Orthorhombic CsMgAuS2 from first principles

This crystal was derived from CsMgAuTe2 (Cmme) by replacing Te by S.

Structure relaxed by r2SCAN in our DFT code. Also run on that structure: the hybrid HSE06 (our DFT code). Relaxed separately: PBEsol (our DFT code) and r2SCAN+SOC (our DFT code).

Computing times, on virtual CPUs of a shared AMD EPYC server
Method | k-points | One run
r2SCAN (our DFT code) | 5×5×4 | 94 s on 1 CPU
PBEsol (our DFT code) | 5×5×4 | 53 s on 1 CPU
r2SCAN+SOC (our DFT code) | 5×5×4 | 70 s on 2 CPUs
TASK (GPAW) | 5×5×4 | not given
DD-PBE0 (VASP) | 3×3×2 | not given
HSE06 (our DFT code) | 3×3×2 | 63 s on 1 CPU
One run is the wall time to compute the 10-atom cell from scratch, at fixed geometry with those k-points, plus any analysis of its bands, orbitals and charges, which differs between methods. One run of DD-PBE0 (VASP) leaves out the run for its permittivity.

The formation energy's elemental references include the S8 molecule.

Orthorhombic, Cmme (No. 67), with a = 6.409 Å, b = 14.207 Å, c = 6.022 Å
Mg 4a (1/4, 0, 0)
S 8m (0, 0.1033, 0.199)
Cs 4g (0, 1/4, 0.723)
Au 4d (0, 0, 1/2)

Property | Method and value
Band gap (eV) | r2SCAN gives 2.55, HSE06 gives 3.04, PBEsol gives 1.97, r2SCAN+SOC gives 2.33
Formation energy (eV/atom) | r2SCAN gives −1.241, PBEsol gives −1.063, r2SCAN+SOC gives −1.235
Volume per atom (Å³) | r2SCAN gives 27.41, PBEsol gives 26.24, r2SCAN+SOC gives 27.34
Mean static permittivity | r2SCAN gives 9.2, PBEsol gives 10.8
Bulk modulus (GPa) | PBEsol gives 24
Harmonic-mean electron mass (m_e) | r2SCAN gives 0.449, PBEsol gives 0.402, r2SCAN+SOC gives 0.442
Long-wavelength refractive index | r2SCAN gives 2.09, PBEsol gives 2.24
Shear modulus (GPa) | PBEsol gives 11
Debye temperature from elasticity (K) | PBEsol gives 159
Highest TO phonon at Γ (cm⁻¹) | r2SCAN gives 376, PBEsol gives 371

In r2SCAN the gap is direct; the valence edge is mainly Au d, S p and Au s; the conduction edge is mainly Cs d and Au p.

At 0 K, r2SCAN finds no imaginary vibration at the zone centre.